Crystal record: V6Co5Ir (Immm)

V6Co5Ir was modelled from Ti6Co5Ni (Immm) by replacing Ni by Ir, then replacing Ti by V.

Structure relaxed by PBEsol in a DFT program. Also run on that structure: the hybrid HSE06. Relaxed separately: the machine-learned potential PET-OMat-S and r2SCAN.

Computing times, on virtual CPUs of a shared AMD EPYC server
Method | k-points | One run
PBEsol | 8×8×8 | 65 s on 4 CPUs
r2SCAN | 8×8×8 | 90 s on 4 CPUs
HSE06 | 8×8×8 | 2.7 min on 16 CPUs
PET-OMat-S | n/a | under 1 s on 1 CPU
PBEsol+DMFT (w2dynamics) | 8×8×8 | not given
One run is the wall time to compute the 12-atom cell from scratch, at fixed geometry with those k-points, plus any analysis of its bands, orbitals and charges, which differs between methods. DMFT's k-points and times are for primitive cells, which can have fewer atoms, and one run covers its bands and all the iterations of its loop.

HSE06 tends to make a metal's bands too wide and its moments too large, so a GGA is often nearer to measurement. The density of states is a broadened average over interpolated bands, and can be 20% or more from the value at the Fermi level itself. The spins were started parallel, and another order may lie lower.

Property | PBEsol | HSE06 | PET-OMat-S | r2SCAN
Formation energy (eV/atom) | −0.130 | n/a | −0.141 | −0.236
Spin moment per atom (μB) | 0.88 | 1.00 | n/a | 0.96
Volume per atom (Å³) | 12.04 | n/a | 12.55 | 12.38
Bulk modulus (GPa) | n/a | n/a | 191 | n/a
Density of states within 0.4 eV of E_F (states/eV per atom) | 1.22 | 0.33 | n/a | 0.73

It has no band gap in PBEsol, and the states at the Fermi level are mainly V d and Co d. It has none in HSE06 either. Dynamical mean-field theory (PBEsol+DMFT in w2dynamics; U = 7.3 eV and J = 0.88 eV on Co d; U = 4.9 eV and J = 0.64 eV on V d) describes the paramagnet at 600 K. Such results depend on U and J. The paramagnet is a metal whose quasiparticles are damped, so its mass enhancement is rough. It has a mass enhancement of 2.2 and unscreened d moments of up to 0.9 μB.

At 0 K, PET-OMat-S finds no imaginary vibration in a supercell of 48 atoms.

The crystal is orthorhombic (Immm). Its primitive cell in POSCAR format:
V6Co5Ir
1.0
0 0 -4.0848
5.7749 0 0
-2.8874 -6.123 2.0424
V Co Ir
6 5 1
Direct
0 0.2365 0
0 0.7635 0
0.6718 0.9284 0.3437
0.3282 0.0716 0.6563
0.6718 0.4153 0.3437
0.3282 0.5847 0.6563
0.5 0 0
0.8336 0.8336 0.6672
0.1664 0.1664 0.3328
0.1619 0.6619 0.3239
0.8381 0.3381 0.6761
0.5 0.5 0